Relaxed structures: YPSe4

Sheets with different numbers of (001) layers were taken from layered YPSe4, stacked as in the bulk. Indices refer to the conventional cell of the ordered crystal (P-1). Each sheet stands free in vacuum, and its atoms and in-plane lattice relaxed.

YPSe4 (P-1), relaxed in r2SCAN+D3(BJ)-ATM:
{"group": "P-1", "cell": {"a": 6.681, "b": 6.872, "c": 7.182, "alpha": 85.96, "beta": 87.79, "gamma": 83.16}, "sites": [["P", "2i", 0.3053, 0.7619, 0.7983], ["Se", "2i", 0.0862, 0.0263, 0.7365], ["Se", "2i", 0.1135, 0.5249, 0.7619], ["Se", "2i", 0.3861, 0.7702, 0.0956], ["Se", "2i", 0.4284, 0.2589, 0.383], ["Y", "2i", 0.2072, 0.206, 0.0643]]}

A sheet of YPSe4 (P-1), 1 layer, relaxed in r2SCAN+D3(BJ):
12
Lattice="6.6301 0.0873 0 -0.8417 6.8074 0 0 0 18.538" pbc="T T F"
Se 3.494 1.924 6.512
Se -0.343 6.778 7.335
Se 0.285 3.379 7.535
P 1.761 1.74 7.785
Se 3.423 5.339 8.618
Y 5.078 1.516 8.835
Y 0.711 5.378 9.703
Se 2.366 1.556 9.92
P 4.028 5.155 10.753
Se 5.503 3.516 11.003
Se 6.132 0.117 11.203
Se 2.295 4.971 12.026

A sheet of YPSe4 (P-1), 1 layer, relaxed in rVV10:
12
Lattice="6.7263 0.037 0 -0.9062 6.8542 0 0 0 18.538" pbc="T T F"
Se 3.551 1.927 6.477
Se -0.437 6.802 7.317
Se 0.273 3.412 7.505
P 1.777 1.739 7.76
Se 3.421 5.343 8.603
Y 5.14 1.484 8.826
Y 0.68 5.407 9.712
Se 2.4 1.549 9.935
P 4.044 5.152 10.778
Se 5.547 3.479 11.033
Se 6.257 0.089 11.221
Se 2.27 4.964 12.061

A sheet of YPSe4 (P-1), 1 layer, relaxed in r2SCAN+D3(BJ)-ATM:
12
Lattice="6.6366 0.0835 0 -0.8465 6.8133 0 0 0 18.538" pbc="T T F"
Se 3.495 1.926 6.515
Se -0.347 6.784 7.337
Se 0.286 3.379 7.539
P 1.762 1.74 7.789
Se 3.42 5.343 8.616
Y 5.082 1.512 8.835
Y 0.709 5.384 9.703
Se 2.37 1.553 9.922
P 4.028 5.157 10.749
Se 5.504 3.518 10.999
Se 6.137 0.113 11.201
Se 2.295 4.971 12.023

A sheet of YPSe4 (P-1), 2 layers, relaxed in r2SCAN+D3(BJ):
24
Lattice="6.6556 0.0648 0 -0.868 6.8122 0 0 0 25.5385" pbc="T T F"
Se 3.497 1.902 6.459
Se -0.363 6.769 7.288
Se 0.304 3.365 7.501
P 1.775 1.717 7.75
Se 3.413 5.31 8.545
Y 5.098 1.492 8.763
Y 0.712 5.383 9.656
Se 2.395 1.525 9.884
P 4.03 5.117 10.672
Se 5.537 3.508 10.939
Se 6.139 0.101 11.103
Se 2.309 4.854 11.949
Se 3.752 1.399 13.589
Se -0.078 6.152 14.436
Se 0.523 2.745 14.6
P 2.03 1.136 14.866
Se 3.665 4.728 15.654
Y 5.349 0.87 15.883
Y 0.963 4.761 16.775
Se 2.647 0.943 16.994
P 4.285 4.535 17.789
Se 5.756 2.887 18.038
Se 5.556 6.296 18.251
Se 2.563 4.351 19.08

A sheet of YPSe4 (P-1), 2 layers, relaxed in rVV10:
24
Lattice="6.7625 0.0187 0 -0.9297 6.8701 0 0 0 25.5385" pbc="T T F"
Se 3.547 1.918 6.46
Se -0.455 6.818 7.309
Se 0.29 3.415 7.516
P 1.789 1.731 7.769
Se 3.411 5.338 8.561
Y 5.162 1.479 8.783
Y 0.684 5.439 9.704
Se 2.432 1.533 9.946
P 4.051 5.138 10.728
Se 5.597 3.504 11.001
Se 6.258 0.098 11.145
Se 2.291 4.853 12.022
Se 3.823 1.405 13.516
Se -0.144 6.16 14.393
Se 0.518 2.754 14.538
P 2.063 1.12 14.81
Se 3.683 4.725 15.593
Y 5.431 0.819 15.834
Y 0.953 4.779 16.755
Se 2.703 0.92 16.977
P 4.326 4.527 17.769
Se 5.825 2.843 18.023
Se 5.64 6.31 18.23
Se 2.567 4.34 19.078

A sheet of YPSe4 (P-1), 2 layers, relaxed in r2SCAN+D3(BJ)-ATM:
24
Lattice="6.6633 0.0621 0 -0.872 6.8223 0 0 0 25.5385" pbc="T T F"
Se 3.501 1.891 6.433
Se -0.365 6.765 7.26
Se 0.306 3.351 7.475
P 1.778 1.704 7.723
Se 3.412 5.307 8.516
Y 5.104 1.474 8.735
Y 0.71 5.378 9.628
Se 2.399 1.51 9.856
P 4.031 5.111 10.643
Se 5.535 3.499 10.906
Se 6.148 0.081 11.078
Se 2.309 4.855 11.921
Se 3.756 1.404 13.617
Se -0.083 6.178 14.46
Se 0.529 2.761 14.633
P 2.033 1.148 14.895
Se 3.665 4.749 15.683
Y 5.355 0.882 15.911
Y 0.961 4.785 16.804
Se 2.652 0.952 17.023
P 4.287 4.555 17.816
Se 5.758 2.908 18.064
Se 5.557 6.316 18.278
Se 2.563 4.368 19.106
